Au6BSn2 (Fm-3m)

Au6BSn2 was derived from Ni6BSn2 (Fm-3m) by replacing Ni by Au.

We optimised the atoms and lattice with plane-wave r2SCAN in our DFT code, keeping the symmetry. For comparison we relaxed it with the hybrid HSE06 (our DFT code) and PBEsol (our DFT code).

Computing times, on virtual CPUs of a shared AMD EPYC server
Method | k-points | One run
r2SCAN (our DFT code) | 8×8×8 | 38 s on 1 CPU
r2SCAN (VASP) | 8×8×8 | not given
PBEsol (our DFT code) | 8×8×8 | 33 s on 1 CPU
r2SCAN+rVV10 (our DFT code) | 8×8×8 | 32 s on 1 CPU
HSE06 (our DFT code) | 8×8×8 | 34 s on 16 CPUs
HSE12 (our DFT code) | 8×8×8 | 36 s on 16 CPUs
One run is the wall time to compute the 9-atom cell from scratch, at fixed geometry with those k-points, plus any analysis of its bands, orbitals and charges, which differs between methods.

HSE06 tends to make a metal's bands too wide and its moments too large, so a GGA is often nearer to measurement. The density of states is a broadened average over interpolated bands, and can be 20% or more from the value at the Fermi level itself.

The crystal is cubic (Fm-3m). Its primitive cell in JSON:
{"lattice_angstrom": [[0.0, 4.3587, 4.3587], [4.3587, 0.0, 4.3587], [4.3587, 4.3587, 0.0]], "species": ["B", "Au", "Au", "Au", "Au", "Au", "Au", "Sn", "Sn"], "fractional": [[0.0, 0.0, 0.0], [0.742, 0.258, 0.258], [0.258, 0.742, 0.742], [0.258, 0.742, 0.258], [0.742, 0.258, 0.742], [0.258, 0.258, 0.742], [0.742, 0.742, 0.258], [0.25, 0.25, 0.25], [0.75, 0.75, 0.75]]}

At 0 K, PBEsol finds an imaginary vibration in a supercell of 72 atoms, which may only come from too few k-points, though GAM in the program VASP finds no imaginary vibration at the zone centre. In r2SCAN it is unstable against its elements.

Property | r2SCAN | HSE06 | PBEsol
Formation energy (eV/atom) | 0.177 | 0.178 | 0.090
Volume per atom (Å³) | 18.40 | 18.38 | 17.88
Density of states at E_F (states/eV per atom) | 0.30 | 0.27 | 0.32

It has no band gap in r2SCAN. It has none in HSE06 or HSE12 either. Local-orbital BLYP in the program SIESTA disagrees on the volume per atom, giving 20.53 Å³.